Relaxed structures: BaPt5

The amount of Ag in BaPt5 was varied, by putting it in place of one Pt atom (6-fold site) in cells of 36, 18 and 12 atoms. In each cell the atoms and the lattice relaxed.

BaPt5 (P6/mmm), relaxed in SCAN (VASP):
{"group": "P6/mmm", "cell": {"a": 5.541, "c": 4.224}, "sites": [["Ba", "1a", 0, 0, 0], ["Pt", "2c", "1/3", "2/3", 0], ["Pt", "3g", 0, 0.5, 0.5]]}

Ag substituting for Pt (6-fold site) in BaPt5 (P6/mmm), 3.33% Ag, relaxed in r2SCAN (VASP):
{"group": "R32", "cell": {"a": 9.668, "c": 25.97}, "sites": [["Ag", "3a", 0, 0, 0], ["Ba", "9d", 0, 0.6621, 0], ["Ba", "9e", 0, 0.6667, 0.5], ["Pt", "3b", 0, 0, 0.5], ["Pt", "6c", 0, 0, 0.1679], ["Pt", "6c", 0, 0, 0.3333], ["Pt", "9d", 0, 0.325, 0], ["Pt", "9e", 0, 0.3316, 0.5], ["Pt", "18f", 0.0003, 0.1678, 0.7496], ["Pt", "18f", 0.0007, 0.1663, 0.0856], ["Pt", "18f", 0.0009, 0.1672, 0.5836]]}

Ag substituting for Pt (6-fold site) in BaPt5 (P6/mmm), 3.33% Ag, relaxed in PBE (VASP):
{"group": "R32", "cell": {"a": 9.708, "c": 26.199}, "sites": [["Ag", "3b", 0, 0, 0.5], ["Ba", "9d", 0, 0.6666, 0], ["Ba", "9e", 0, 0.6621, 0.5], ["Pt", "3a", 0, 0, 0], ["Pt", "6c", 0, 0, 0.1667], ["Pt", "6c", 0, 0, 0.3322], ["Pt", "9d", 0, 0.3314, 0], ["Pt", "9e", 0, 0.3257, 0.5], ["Pt", "18f", 0.0003, 0.1677, 0.2496], ["Pt", "18f", 0.0006, 0.1665, 0.5855], ["Pt", "18f", 0.0008, 0.1671, 0.0836]]}

Ag substituting for Pt (6-fold site) in BaPt5 (P6/mmm), 6.67% Ag, relaxed in r2SCAN (VASP):
{"group": "R32", "cell": {"a": 9.661, "c": 13.047}, "sites": [["Ag", "3b", 0, 0, 0.5], ["Ba", "9e", 0, 0.6619, 0.5], ["Pt", "6c", 0, 0, 0.1639], ["Pt", "9d", 0, 0.1688, 0], ["Pt", "9e", 0, 0.3223, 0.5], ["Pt", "18f", 0.0019, 0.167, 0.3279]]}

Ag substituting for Pt (6-fold site) in BaPt5 (P6/mmm), 6.67% Ag, relaxed in PBE (VASP):
{"group": "R32", "cell": {"a": 9.704, "c": 13.157}, "sites": [["Ag", "3b", 0, 0, 0.5], ["Ba", "9e", 0, 0.6619, 0.5], ["Pt", "6c", 0, 0, 0.1641], ["Pt", "9d", 0, 0.1685, 0], ["Pt", "9e", 0, 0.3231, 0.5], ["Pt", "18f", 0.0018, 0.1671, 0.3281]]}

Ag substituting for Pt (6-fold site) in BaPt5 (P6/mmm), 10% Ag, relaxed in r2SCAN (VASP):
12
Lattice="5.589 0 0 -2.7945 4.8402 0 0 0 8.6957" pbc="T T T"
Ba 0 0 0
Pt 2.794 1.613 0
Ag 0 3.227 0
Pt 2.794 0.002 2.217
Pt 1.399 2.419 2.217
Pt 4.19 2.419 2.217
Ba 0 0 4.348
Pt 2.794 1.613 4.348
Pt 0 3.227 4.348
Pt 2.794 0.002 6.479
Pt 1.399 2.419 6.479
Pt 4.19 2.419 6.479

Ag substituting for Pt (6-fold site) in BaPt5 (P6/mmm), 10% Ag, relaxed in PBE (VASP):
12
Lattice="5.6115 0 0 -2.8058 4.8597 0 0 0 8.7767" pbc="T T T"
Ba 0 0 0
Pt 2.806 1.62 0
Ag 0 3.24 0
Pt 2.806 0.003 2.235
Pt 1.405 2.428 2.235
Pt 4.206 2.428 2.235
Ba 0 0 4.388
Pt 2.806 1.62 4.388
Pt 0 3.24 4.388
Pt 2.806 0.003 6.541
Pt 1.405 2.428 6.541
Pt 4.206 2.428 6.541

Ag substituting for Pt (6-fold site) in BaPt5 (P6/mmm), 10% Ag, relaxed in SCAN (VASP):
12
Lattice="5.5365 0 0 -2.7682 4.7947 0 0 0 8.5599" pbc="T T T"
Ba 0 0 0
Pt 2.768 1.598 0
Ag 0 3.196 0
Pt 2.768 0.004 2.194
Pt 1.388 2.395 2.194
Pt 4.149 2.395 2.194
Ba 0 0 4.28
Pt 2.768 1.598 4.28
Pt 0 3.196 4.28
Pt 2.768 0.004 6.366
Pt 1.388 2.395 6.366
Pt 4.149 2.395 6.366
